Relaxed structures: BiSbSTe2

In BiSbSTe2, one S atom in 7 was replaced by P or Br. All runs used one cell of 35 atoms, in which the atoms and the lattice relaxed.

P substituting for S in BiSbSTe2 (R3m), 1 in 7, relaxed in PBE+D3(BJ) (Quantum ESPRESSO):
{"group": "R3", "cell": {"a": 11.046, "c": 29.043}, "sites": [["Bi", "3a", 0, 0, 0.6083], ["Bi", "9b", 0.0489, 0.2391, 0.2754], ["Bi", "9b", 0.145, 0.7138, 0.6098], ["P", "3a", 0, 0, 0.0031], ["S", "9b", 0.0484, 0.2392, 0.6683], ["S", "9b", 0.1425, 0.7151, 0.0016], ["Sb", "3a", 0, 0, 0.3939], ["Sb", "9b", 0.0466, 0.2311, 0.0564], ["Sb", "9b", 0.1427, 0.716, 0.3925], ["Te", "3a", 0, 0, 0.2124], ["Te", "3a", 0, 0, 0.7853], ["Te", "9b", 0.0477, 0.2381, 0.8791], ["Te", "9b", 0.0479, 0.2381, 0.4523], ["Te", "9b", 0.1434, 0.7146, 0.212], ["Te", "9b", 0.1439, 0.7145, 0.7848]]}

Br substituting for S in BiSbSTe2 (R3m), 1 in 7, relaxed in PBE+D3(BJ) (Quantum ESPRESSO):
{"group": "R3", "cell": {"a": 11.257, "c": 28.592}, "sites": [["Bi", "3a", 0, 0, 0.3894], ["Bi", "9b", 0.0502, 0.8, 0.0616], ["Bi", "9b", 0.1411, 0.4309, 0.3896], ["Br", "3a", 0, 0, 0.9993], ["S", "9b", 0.0472, 0.8103, 0.6649], ["S", "9b", 0.1446, 0.4297, 0.9983], ["Sb", "3a", 0, 0, 0.6098], ["Sb", "9b", 0.0423, 0.8075, 0.2759], ["Sb", "9b", 0.1329, 0.4155, 0.6044], ["Te", "3a", 0, 0, 0.216], ["Te", "3a", 0, 0, 0.7861], ["Te", "9b", 0.0482, 0.809, 0.8814], ["Te", "9b", 0.0556, 0.8175, 0.4547], ["Te", "9b", 0.142, 0.4274, 0.7877], ["Te", "9b", 0.1501, 0.4286, 0.2146]]}
